Relaxed structures: CaB2H8

One point defect at a time was put into CaB2H8: B vacancy; Ca interstitial; Li interstitial. The perfect cell has 44 atoms. Its lattice was held, and the atoms relaxed.

CaB2H8 (Fddd), relaxed in r2SCAN (VASP):
{"group": "Fddd", "origin": 2, "cell": {"a": 7.368, "b": 8.714, "c": 12.889}, "sites": [["B", "16g", 0.125, 0.125, 0.3998], ["Ca", "8b", 0.125, 0.125, 0.625], ["H", "32h", 0.0116, 0.3718, 0.704], ["H", "32h", 0.1104, 0.0121, 0.9049]]}

CaB2H8 (Fddd), relaxed in PBEsol (GPAW):
{"group": "Fddd", "origin": 2, "cell": {"a": 7.298, "b": 8.57, "c": 12.626}, "sites": [["B", "16g", 0.125, 0.125, 0.3981], ["Ca", "8b", 0.125, 0.125, 0.625], ["H", "32h", 0.0145, 0.3725, 0.7036], ["H", "32h", 0.1091, 0.0096, 0.9084]]}

A neutral B vacancy in CaB2H8 (Fddd), 44-atom cell, spin-polarized, relaxed in r2SCAN (VASP):
43
Lattice="-7.3683 0 0 0 -4.357 -6.4447 0 -4.357 6.4447" pbc="T T T"
H -4.701 -4.295 -4.32
H -2.706 -4.156 -4.211
H -7.343 -5.002 -3.813
B -3.744 -4.176 -3.563
H -7.09 -3.062 -3.451
Ca -5.505 -6.44 -3.307
B -7.274 -4.151 -2.947
H -3.915 -3.145 -2.936
H -3.643 -5.108 -2.789
H -0.957 -4.192 -2.305
H -6.319 -4.338 -2.205
H -6.465 -6.527 -1.153
H -4.45 -6.514 -1.088
H -1.553 -6.123 -0.796
H -5.503 -1.289 -0.603
B -5.479 -6.557 -0.424
H -5.376 -3.256 -0.378
H -2.432 -3.589 -0.312
H -1.392 -7.959 -0.056
Ca -0.031 -4.393 -0.107
H -2.581 -4.211 0.109
H -5.58 -7.581 0.222
B -1.591 -6.788 0.221
B -5.477 -2.195 0.206
H -5.453 -5.609 0.34
H -1.85 -1.68 0.521
H -2.686 -6.605 0.75
H -6.505 -2.117 0.871
H -4.491 -2.128 0.943
H -0.696 -6.472 0.996
H -2.02 -1.534 1.26
H -1.085 -4.279 2.02
H -6.44 -4.263 2.14
H -3.692 -5.073 2.567
B -0.119 -4.141 2.766
H -3.44 -3.14 2.967
Ca -1.845 -6.434 3.127
H -0.249 -3.036 3.258
B -3.647 -4.238 3.453
H -0.112 -4.969 3.659
H -4.698 -4.295 4.077
H -2.7 -4.457 4.214
Ca -3.591 -4.396 6.384

A neutral B vacancy in CaB2H8 (Fddd), 44-atom cell, spin-polarized, relaxed in PBEsol (GPAW):
43
Lattice="-7.2983 0 0 0 -4.2851 -6.3131 0 -4.2851 6.3131" pbc="T T T"
H -4.682 -4.224 -4.186
H -2.66 -4.122 -4.154
H -0.034 -5.043 -3.737
B -3.683 -4.157 -3.461
H -7.036 -3.073 -3.502
Ca -5.449 -6.367 -3.224
B -7.23 -4.133 -2.92
H -3.82 -3.151 -2.766
H -3.545 -5.132 -2.73
H -0.983 -4.124 -2.259
H -6.253 -4.278 -2.179
H -6.402 -6.419 -1.066
H -4.365 -6.424 -1.086
H -1.546 -6.003 -0.849
H -5.439 -3.021 -0.584
B -5.376 -6.362 -0.378
H -5.633 -1.035 -0.449
H -2.301 -3.471 -0.343
H -1.405 -7.851 -0.097
Ca -0.025 -4.306 -0.097
H -2.429 -4.091 0.138
B -1.587 -6.666 0.181
H -5.28 -5.31 0.249
B -5.516 -2.075 0.19
H -5.457 -7.29 0.419
H -1.869 -1.624 0.379
H -2.683 -6.457 0.724
H -0.66 -6.377 0.947
H -6.513 -2.135 0.922
H -4.477 -2.108 0.875
H -2.063 -1.454 1.134
H -1.076 -4.238 2.014
H -6.337 -4.25 2.123
H -3.688 -5.073 2.508
B -0.092 -4.13 2.76
H -3.404 -3.126 2.886
Ca -1.815 -6.364 3.016
H -0.225 -3.031 3.288
B -3.611 -4.226 3.393
H -0.082 -4.983 3.647
H -4.664 -4.28 4.038
H -2.641 -4.438 4.143
Ca -3.604 -4.291 6.271

A neutral Ca interstitial in CaB2H8 (Fddd), 44-atom cell, spin-polarized, relaxed in r2SCAN (VASP):
45
Lattice="-7.3683 0 0 0 -4.357 -6.4447 0 -4.357 6.4447" pbc="T T T"
H -4.663 -4.383 -4.247
H -2.63 -4.291 -4.2
H -0.017 -3.481 -3.854
H -0.093 -5.428 -3.512
B -3.652 -4.375 -3.534
Ca -5.526 -6.535 -3.195
Ca -1.842 -2.178 -3.219
B -7.353 -4.347 -2.97
H -3.565 -5.388 -2.869
H -3.766 -3.415 -2.761
H -6.31 -4.235 -2.323
H -0.98 -4.221 -2.264
H -0.835 -2.224 -0.999
H -2.849 -2.133 -0.999
H -4.535 -6.67 -0.876
H -6.517 -6.401 -0.876
H -1.655 -7.516 -0.451
H -2.029 -5.555 -0.451
H -5.393 -3.172 -0.45
H -5.66 -1.185 -0.45
B -1.842 -2.178 -0.296
B -5.526 -6.535 -0.155
Ca -0.067 -4.347 -0.024
B -1.842 -6.535 0.247
B -5.526 -2.178 0.249
H -1.966 -3.159 0.414
H -1.718 -1.198 0.414
H -5.714 -7.535 0.53
H -5.339 -5.536 0.53
H -6.533 -2.24 0.95
H -4.52 -2.117 0.95
H -2.839 -6.645 0.963
H -0.845 -6.426 0.963
H -1.054 -4.423 2.245
H -6.389 -4.331 2.198
H -3.667 -5.233 2.591
Ca -5.526 -6.535 2.8
B -0.032 -4.339 2.91
H -3.591 -3.286 2.933
B -3.699 -4.367 3.475
H -0.119 -3.326 3.576
H -7.287 -5.299 3.684
H -4.742 -4.479 4.122
H -2.704 -4.493 4.181
Ca -3.617 -4.367 6.42

A neutral Ca interstitial in CaB2H8 (Fddd), 44-atom cell, spin-polarized, relaxed in PBEsol (GPAW):
45
Lattice="-7.2983 0 0 0 -4.2851 -6.3131 0 -4.2851 6.3131" pbc="T T T"
H -4.644 -4.316 -4.148
H -2.588 -4.225 -4.117
H -0.017 -3.423 -3.826
H -0.114 -5.375 -3.483
B -3.617 -4.311 -3.44
Ca -5.474 -6.428 -3.127
B -7.297 -4.288 -2.928
H -3.509 -5.343 -2.785
H -3.721 -3.366 -2.631
H -6.248 -4.189 -2.267
H -1.012 -4.172 -2.225
H -0.806 -2.184 -0.984
H -2.843 -2.101 -0.984
H -4.47 -6.543 -0.847
H -6.477 -6.312 -0.847
H -1.638 -7.414 -0.481
H -2.011 -5.441 -0.481
H -5.329 -3.144 -0.51
H -5.619 -1.141 -0.51
B -1.825 -2.143 -0.277
B -5.474 -6.428 -0.12
Ca -0.063 -4.278 -0.022
B -1.825 -6.428 0.225
B -5.474 -2.143 0.194
H -1.958 -3.129 0.441
H -1.691 -1.156 0.441
H -5.663 -7.438 0.567
H -5.284 -5.417 0.567
H -2.836 -6.521 0.944
H -0.814 -6.334 0.944
H -6.491 -2.2 0.9
H -4.457 -2.085 0.9
H -6.303 -4.254 2.165
H -1.061 -4.345 2.196
H -3.632 -5.147 2.487
Ca -5.474 -6.428 2.821
H -3.535 -3.195 2.83
B -0.033 -4.259 2.873
Ca -1.825 -6.428 3.152
B -3.65 -4.282 3.385
H -0.14 -3.227 3.529
H -7.226 -5.204 3.682
H -4.7 -4.381 4.046
H -2.637 -4.398 4.088
Ca -3.586 -4.292 6.292

A neutral Li interstitial in CaB2H8 (Fddd), 44-atom cell, relaxed in r2SCAN (VASP):
45
Lattice="-7.3683 0 0 0 -4.357 -6.4447 0 -4.357 6.4447" pbc="T T T"
H -4.811 -4.372 -4.291
H -2.803 -4.236 -4.144
H -7.287 -3.48 -3.765
H -0.166 -5.442 -3.555
B -3.862 -4.201 -3.531
Ca -5.526 -6.535 -3.218
B -0.027 -4.394 -2.952
H -4.027 -3.116 -2.977
H -3.819 -5.058 -2.67
H -1.04 -4.252 -2.275
H -6.392 -4.384 -2.245
H -0.831 -2.216 -1.007
H -2.853 -2.141 -1.007
H -4.519 -6.625 -0.905
H -6.533 -6.446 -0.905
H -1.702 -7.523 -0.401
H -1.982 -5.548 -0.401
H -5.404 -3.171 -0.384
H -5.648 -1.186 -0.384
B -1.842 -2.178 -0.309
B -5.526 -6.535 -0.214
Ca -0.039 -4.32 -0.032
Ca -3.645 -0.037 -0.032
B -1.842 -6.535 0.297
B -5.526 -2.178 0.315
H -1.959 -3.165 0.398
H -1.725 -1.192 0.398
H -5.69 -7.535 0.474
H -5.363 -5.536 0.474
H -2.849 -6.605 1.001
H -0.835 -6.466 1.001
H -6.538 -2.229 1.014
H -4.515 -2.128 1.014
H -6.241 -4.342 2.154
Li -5.526 -6.535 2.324
H -0.882 -4.478 2.3
H -3.766 -5.234 2.68
B -7.19 -4.513 2.914
H -3.518 -3.272 2.89
Ca -1.842 -6.535 3.216
H -7.026 -5.598 3.468
B -3.657 -4.32 3.493
H -7.233 -3.656 3.775
H -2.644 -4.462 4.17
H -4.66 -4.33 4.2

A neutral Li interstitial in CaB2H8 (Fddd), 44-atom cell, relaxed in PBEsol (GPAW):
45
Lattice="-7.2983 0 0 0 -4.2851 -6.3131 0 -4.2851 6.3131" pbc="T T T"
H -4.765 -4.306 -4.19
H -2.73 -4.185 -4.063
H -7.214 -3.39 -3.741
H -0.154 -5.359 -3.53
B -3.794 -4.158 -3.434
Ca -5.474 -6.428 -3.153
B -0.008 -4.307 -2.915
H -3.951 -3.088 -2.831
H -3.732 -5.047 -2.591
H -6.289 -4.288 -2.21
H -1.033 -4.184 -2.231
H -0.801 -2.175 -0.985
H -2.848 -2.11 -0.985
H -4.453 -6.505 -0.896
H -6.494 -6.35 -0.896
H -1.677 -7.423 -0.436
H -1.972 -5.433 -0.436
H -5.343 -3.142 -0.418
H -5.605 -1.143 -0.418
B -1.825 -2.143 -0.285
B -5.474 -6.428 -0.201
Ca -0.034 -4.252 -0.027
Ca -3.615 -0.033 -0.027
B -1.825 -6.428 0.269
B -5.474 -2.143 0.287
H -1.951 -3.135 0.427
H -1.698 -1.15 0.427
H -5.642 -7.439 0.486
H -5.305 -5.416 0.486
H -2.845 -6.491 0.974
H -0.804 -6.364 0.974
H -6.498 -2.186 0.986
H -4.45 -2.099 0.986
H -6.182 -4.265 2.123
H -0.919 -4.385 2.25
Li -5.474 -6.428 2.375
H -3.734 -5.18 2.572
H -3.495 -3.211 2.783
B -7.154 -4.412 2.879
Ca -1.825 -6.428 3.147
B -3.641 -4.263 3.399
H -6.997 -5.482 3.482
H -7.216 -3.524 3.722
H -2.616 -4.387 4.082
H -4.658 -4.282 4.103
